Trigonal Ca2CuZn3 from first principles

Ca2CuZn3 was built from Ca2RhZn3 (R-3m) by replacing Rh by Cu.

Method
Our DFT code relaxed the cell in r2SCAN, with our DFT code's soft PAW datasets, plane waves to 500 eV, Gaussian smearing of 0.1 eV. A copy was also relaxed with the hybrid HSE06 (our DFT code).

Computing times, on virtual CPUs of a shared AMD EPYC server
Method | k-points | One run
r2SCAN (our DFT code) | 9×9×9 | 43 s on 1 CPU
TPSS (VASP) | 9×9×9 | not given
HSE06 (our DFT code) | 7×7×7 | 44 s on 6 CPUs
One run is the wall time to compute the 6-atom cell from scratch, at fixed geometry with those k-points, plus any analysis of its bands, orbitals and charges, which differs between methods.

The plasma energy is the unscreened one, from the bands' slopes on the Fermi surface, which was sampled on a fine grid of its own, and not on the k-mesh. It is not the plasmon's energy, which is shifted by transitions between bands. Among metals that have been measured, Drude fits to optical data mostly come within 10% of such values for simple and noble metals. They are up to about 40% lower for transition metals and their compounds, and lower still for strongly correlated ones. The mean over directions is a root mean square. The resistivity is only the part that phonons cause in a perfect, ordered crystal, by the Boltzmann equation with harmonic phonons and no thermal expansion. In tests, half of 74 compounds measured 1.1 to 2 times r2SCAN's value, or 1.2 to 2.1 times PBEsol's, in part from their defects. A quarter measured more, carbides often several times as much, and a few about a third less than was computed. The mean over directions is the inverse of the mean conductivity, and is near a polycrystal's value. HSE06 tends to make a metal's bands too wide and its moments too large, so a GGA is often nearer to measurement.

Structure
The crystal is trigonal (R-3m). Its primitive cell in fractional coordinates:
a, b, c = 5.453, 5.453, 5.453 Å; α, β, γ = 59.6°, 59.6°, 59.6°
Ca 0.3744 0.3744 0.3744
Ca 0.6256 0.6256 0.6256
Zn 0 0 0.5
Zn 0.5 0 0
Zn 0 0.5 0
Cu 0 0 0

Properties
Method | Formation energy (eV/atom) | Volume per atom (Å³) | Resistivity from phonons at 300 K (mean over directions), in μΩ cm | Drude plasma energy (mean over directions), in eV
r2SCAN | −0.223 | 18.94 | 16.3 | 5.86
HSE06 | −0.186 | 20.13 | n/a | n/a

It has no band gap in r2SCAN, and the states at the Fermi level are mainly Zn p and Ca d. It has none in HSE06 either.

Stability
At 0 K, r2SCAN finds no imaginary vibration in a supercell of 48 atoms.